Relaxed structures: Sc4BiS3

In Sc4BiS3, a fraction x of the S atoms was replaced by Te. Every composition used one cell of 8 atoms with 3 of these sites, and the atoms and the lattice relaxed.

Sc4BiTeS2 (Pmmm), unstable to distortion according to a learned potential, relaxed in PBEsol (VASP):
{"group": "Pmmm", "cell": {"a": 3.935, "b": 5.575, "c": 7.879}, "sites": [["Bi", "1a", 0, 0, 0], ["S", "2t", 0.5, 0.5, 0.2515], ["Sc", "1e", 0, 0.5, 0], ["Sc", "1g", 0, 0.5, 0.5], ["Sc", "2s", 0.5, 0, 0.2537], ["Te", "1c", 0, 0, 0.5]]}

Sc4BiTe2S (Pmmm), unstable to distortion according to a learned potential, relaxed in PBEsol (VASP):
{"group": "Pmmm", "cell": {"a": 3.961, "b": 5.706, "c": 8.16}, "sites": [["Bi", "1a", 0, 0, 0], ["S", "1c", 0, 0, 0.5], ["Sc", "1e", 0, 0.5, 0], ["Sc", "1g", 0, 0.5, 0.5], ["Sc", "2s", 0.5, 0, 0.2921], ["Te", "2t", 0.5, 0.5, 0.2502]]}
